IrCu3Al2 (Cmmm)

IrCu3Al2 was modelled from NiCu3Al2 (Cmmm) by replacing Ni by Ir.

Method
Structure relaxed by r2SCAN in our DFT code. Relaxed separately: the hybrid HSE06 (our DFT code), PBEsol (our DFT code) and LDA (VASP).

Computing times, on virtual CPUs of a shared AMD EPYC server
Method | k-points | One run
r2SCAN (our DFT code) | 11×11×11 | 79 s on 1 CPU
PBEsol (our DFT code) | 11×11×11 | 63 s on 1 CPU
LDA (VASP) | 11×11×11 | not given
r2SCAN+rVV10 (our DFT code) | 11×11×11 | 49 s on 1 CPU
HSE06 (our DFT code) | 9×9×9 | 39 s on 8 CPUs
One run is the wall time to compute the 6-atom cell from scratch, at fixed geometry with those k-points, plus any analysis of its bands, orbitals and charges, which differs between methods.

HSE06 tends to make a metal's bands too wide and its moments too large, so a GGA is often nearer to measurement. The density of states is a broadened average over interpolated bands, and can be 20% or more from the value at the Fermi level itself.

Properties
Property | Method and value
Formation energy (eV/atom) | r2SCAN gives −0.310, HSE06 gives −0.328, PBEsol gives −0.285
Volume per atom (Å³) | r2SCAN gives 12.89, HSE06 gives 13.13, PBEsol gives 12.79, LDA gives 12.52
Bulk modulus (GPa) | HSE06 gives 150, PBEsol gives 167
Density of states at E_F (states/eV per atom) | r2SCAN gives 0.42, HSE06 gives 0.34, PBEsol gives 0.44, LDA gives 0.43
Shear modulus (GPa) | HSE06 gives 58, PBEsol gives 64
Debye temperature from elasticity (K) | HSE06 gives 355, PBEsol gives 371
Highest phonon at Γ (cm⁻¹) | r2SCAN gives 357, HSE06 gives 343, PBEsol gives 356

It has no band gap in r2SCAN. It has none in HSE06 either. The machine-learned potential SevenNet-0 has no result, as it relaxes the crystal to another structure.

Stability
At 0 K, r2SCAN finds no imaginary vibration at the zone centre.

Structure
The crystal is orthorhombic (Cmmm). Its primitive cell in extended XYZ format, in Å:
6
Lattice="1.9099 -5.4938 0 1.9099 5.4938 0 0 0 3.6841" pbc="T T T"
Al 1.91 -3.767 1.842
Al 1.91 3.767 1.842
Ir 0 0 0
Cu 1.91 0 1.842
Cu 1.91 -1.88 0
Cu 1.91 1.88 0